Relaxed structures: HfTi2Pt4Sb4

In HfTi2Pt4Sb4, every Sb atom was replaced by P, As or Bi. Each began in the structure of HfTi2Pt4Sb4, and the atoms and the lattice relaxed within its symmetry.

HfTi2Pt4Sb4 (I-42m), relaxed in PBEsol:
{"group": "I-42m", "cell": {"a": 6.235, "c": 12.201}, "sites": [["Hf", "2a", 0, 0, 0], ["Pt", "8i", 0.2366, 0.2366, 0.8668], ["Sb", "4c", 0, 0.5, 0], ["Sb", "4e", 0, 0, 0.2663], ["Ti", "4d", 0, 0.5, 0.25]]}

HfTi2Pt4Sb4 (I-42m), relaxed in PBE0-1/3+SOC:
{"group": "I-42m", "cell": {"a": 6.216, "c": 12.196}, "sites": [["Hf", "2a", 0, 0, 0], ["Pt", "8i", 0.2381, 0.2381, 0.8664], ["Sb", "4c", 0, 0.5, 0], ["Sb", "4e", 0, 0, 0.265], ["Ti", "4d", 0, 0.5, 0.25]]}

HfTi2Pt4P4 (I-42m), relaxed in PBEsol:
{"group": "I-42m", "cell": {"a": 5.863, "c": 11.391}, "sites": [["Hf", "2a", 0, 0, 0], ["P", "4c", 0, 0.5, 0], ["P", "4e", 0, 0, 0.255], ["Pt", "8i", 0.2487, 0.2487, 0.3678], ["Ti", "4d", 0, 0.5, 0.25]]}

HfTi2Pt4P4 (I-42m), relaxed in PBE0-1/3+SOC:
{"group": "I-42m", "cell": {"a": 5.848, "c": 11.423}, "sites": [["Hf", "2a", 0, 0, 0], ["P", "4c", 0, 0.5, 0], ["P", "4e", 0, 0, 0.2548], ["Pt", "8i", 0.249, 0.249, 0.3671], ["Ti", "4d", 0, 0.5, 0.25]]}

HfTi2Pt4As4 (I-42m), relaxed in PBEsol:
{"group": "I-42m", "cell": {"a": 6.011, "c": 11.685}, "sites": [["As", "4c", 0, 0.5, 0], ["As", "4e", 0, 0, 0.2598], ["Hf", "2a", 0, 0, 0], ["Pt", "8i", 0.2444, 0.2444, 0.8669], ["Ti", "4d", 0, 0.5, 0.25]]}

HfTi2Pt4As4 (I-42m), relaxed in PBE0-1/3+SOC:
{"group": "I-42m", "cell": {"a": 5.988, "c": 11.699}, "sites": [["As", "4c", 0, 0.5, 0], ["As", "4e", 0, 0, 0.2588], ["Hf", "2a", 0, 0, 0], ["Pt", "8i", 0.2453, 0.2453, 0.8665], ["Ti", "4d", 0, 0.5, 0.25]]}

HfTi2Pt4Bi4 (I-42m), relaxed in PBEsol:
{"group": "I-42m", "cell": {"a": 6.406, "c": 12.357}, "sites": [["Bi", "4c", 0, 0.5, 0], ["Bi", "4e", 0, 0, 0.2761], ["Hf", "2a", 0, 0, 0], ["Pt", "8i", 0.2292, 0.2292, 0.8658], ["Ti", "4d", 0, 0.5, 0.25]]}

HfTi2Pt4Bi4 (I-42m), relaxed in PBE0-1/3+SOC:
{"group": "I-42m", "cell": {"a": 6.368, "c": 12.37}, "sites": [["Bi", "4c", 0, 0.5, 0], ["Bi", "4e", 0, 0, 0.2728], ["Hf", "2a", 0, 0, 0], ["Pt", "8i", 0.2324, 0.2324, 0.8658], ["Ti", "4d", 0, 0.5, 0.25]]}

HfTi2Pt4Bi4 (I-42m), held on the lattice of HfTi2Pt4Sb4, relaxed in r2SCAN:
{"group": "I-42m", "cell": {"a": 6.268, "c": 12.27}, "sites": [["Bi", "4c", 0, 0.5, 0], ["Bi", "4e", 0, 0, 0.2753], ["Hf", "2a", 0, 0, 0], ["Pt", "8i", 0.2309, 0.2309, 0.8667], ["Ti", "4d", 0, 0.5, 0.25]]}

HfTi2Pt4Bi4 (I-42m), held on the lattice of HfTi2Pt4Sb4, relaxed in PBEsol:
{"group": "I-42m", "cell": {"a": 6.235, "c": 12.201}, "sites": [["Bi", "4c", 0, 0.5, 0], ["Bi", "4e", 0, 0, 0.2753], ["Hf", "2a", 0, 0, 0], ["Pt", "8i", 0.2311, 0.2311, 0.8669], ["Ti", "4d", 0, 0.5, 0.25]]}

HfTi2Pt4Bi4 (I-42m), held on the lattice of HfTi2Pt4Sb4, relaxed in PBE0-1/3+SOC:
{"group": "I-42m", "cell": {"a": 6.216, "c": 12.198}, "sites": [["Bi", "4c", 0, 0.5, 0], ["Bi", "4e", 0, 0, 0.2723], ["Hf", "2a", 0, 0, 0], ["Pt", "8i", 0.2338, 0.2338, 0.8668], ["Ti", "4d", 0, 0.5, 0.25]]}
